Monoclinic Sc2GaAlSe6 from first principles

This crystal was built from In2GaAlO6 (Cm; itself made from Ga2O3 by substitution) by replacing In by Sc, then replacing O by Se.

We optimised the atoms and lattice with plane-wave r2SCAN in VASP, keeping the symmetry. We then ran the hybrid HSEsol (VASP) on the result. For comparison we relaxed it with PBEsol (Quantum ESPRESSO).

Computing times, on virtual CPUs of a shared Intel Xeon server
Method | k-points | One run
r2SCAN (VASP) | 7×4×7 | not given
PBEsol (Quantum ESPRESSO) | 7×4×7 | 4.8 min on 8 CPUs
mBJ (VASP) | 7×4×7 | not given
HSEsol (VASP) | 4×2×4 | not given
One run is the wall time to compute the 10-atom cell from scratch, at fixed geometry with those k-points, plus any analysis of its bands, orbitals and charges, which differs between methods.

The crystal is monoclinic, Cm (No. 8), with a = 15.103 Å, b = 3.864 Å, c = 8.413 Å, β = 106.2°. Its sites are Se 2a (0.4812, 0, 0.229), 2a (0.5154, 0, 0.811), 2a (0.1609, 0, 0.551), 2a (0.8455, 0, 0.474), 2a (0.8228, 0, 0.850), 2a (0.2091, 0, 0.113); Al 2a (0.3349, 0, 0.668); Ga 2a (0.1073, 0, 0.809); Sc 2a (0.6597, 0, 0.326), 2a (0.8632, 0, 0.169). Sc has 6 Se at 2.58 to 2.96 Å; Al has 6 Se at 2.50 to 2.66 Å; Ga has 4 Se at 2.38 to 2.59 Å.

Property | r2SCAN | HSEsol | PBEsol
Band gap (eV) | 0.57 | 0.95 | 0.20
Formation energy (eV/atom) | −1.286 | n/a | −1.100
Volume per atom (Å³) | 23.57 | n/a | 22.75
Harmonic-mean electron mass (m_e) | 0.333 | n/a | n/a
Harmonic-mean hole mass (m_e) | 1.28 | n/a | n/a

In r2SCAN the gap is indirect; the valence edge is mainly Se p; the conduction edge is mainly Sc d and Se p.

At 0 K, the machine-learned potential SevenNet-l3i5+D3(BJ) finds no imaginary vibration in a supercell of 20 atoms.